Relaxed structures: SnSi3C2Ge2

In SnSi3C2Ge2, every Si atom was replaced by Hf or Pb. Each began in the structure of SnSi3C2Ge2, and the atoms and the lattice relaxed within its symmetry.

SnSi3C2Ge2 (P3m1), unstable to distortion according to a learned potential, relaxed in PBE:
{"group": "P3m1", "cell": {"a": 3.182, "c": 14.776}, "sites": [["C", "1a", 0, 0, 0.0494], ["C", "1b", "1/3", "2/3", 0.2189], ["Ge", "1a", 0, 0, 0.4528], ["Ge", "1c", "2/3", "1/3", 0.8388], ["Si", "1a", 0, 0, 0.1774], ["Si", "1b", "1/3", "2/3", 0.347], ["Si", "1c", "2/3", "1/3", 0.007], ["Sn", "1a", 0, 0, 0.6608]]}

SnPb3C2Ge2 (P3m1), relaxed in PBE:
{"group": "P3m1", "cell": {"a": 4.114, "c": 13.773}, "sites": [["C", "1a", 0, 0, 0.0163], ["C", "1b", "1/3", "2/3", 0.2343], ["Ge", "1a", 0, 0, 0.4946], ["Ge", "1c", "2/3", "1/3", 0.7636], ["Pb", "1a", 0, 0, 0.1853], ["Pb", "1b", "1/3", "2/3", 0.4024], ["Pb", "1c", "2/3", "1/3", 0.9686], ["Sn", "1a", 0, 0, 0.6869]]}
